Computed properties of Mn2Cu2GeSb (Pmm2)

The starting structure is that of Cu2Sb (P4/nmm), with 1/2 of the Sb replaced by Ge and 1/2 of the Cu replaced by Mn in one ordered arrangement.

The geometry is from PBEsol (VASP, 500 eV cutoff) under symmetry constraints. Values from the machine-learned potential PET-OMat-S follow a separate relaxation.

Computing times, on virtual CPUs of a shared server
Method | k-points | One run
PBEsol (VASP) | 10×9×6 | 3.9 min on 4 CPUs
PET-OMat-S | n/a | under 1 s on 1 CPU
One run is the wall time to compute the 6-atom cell from scratch, at fixed geometry with those k-points, plus any analysis of its bands, orbitals and charges, which differs between methods.

A machine-learned potential finds that this structure, once disturbed, distorts and gains at least 9 meV per atom. The density of states is a broadened average over interpolated bands, and can be 20% or more from the value at the Fermi level itself. The formation energy's elemental references include antiferromagnetic fcc Mn. Bulk Mn2Cu2GeSb was computed with parallel spins. At its relaxed geometry under PBEsol, one antiparallel start ends about 80 meV per magnetic atom higher, and no other order was tried. The k-mesh alone can make changes of about 3% in the density of states, so its trend here is hardly resolved.

Formation energy (eV/atom): PBEsol gives 0.094, PET-OMat-S gives 0.073
Spin moment per atom (μB): PBEsol gives 0.89
Volume per atom (Å³): PBEsol gives 14.66, PET-OMat-S gives 15.62
Density of states at E_F (states/eV per atom): PBEsol gives 0.62

It has no band gap in PBEsol, and the states at the Fermi level are mainly Mn d.

At 0 K, PET-OMat-S finds it unstable against strain. In PBEsol it is unstable against its elements.

The crystal is orthorhombic (Pmm2). Its primitive cell in extended XYZ format, in Å:
6
Lattice="0 0 3.7306 -3.8339 0 0 0 -6.1511 0" pbc="T T T"
Mn 0 -6.104 0
Mn 0 -1.873 1.865
Cu -1.917 -6.044 1.865
Cu -1.917 -4.359 0
Ge 0 -4.409 1.865
Sb -1.917 -1.815 0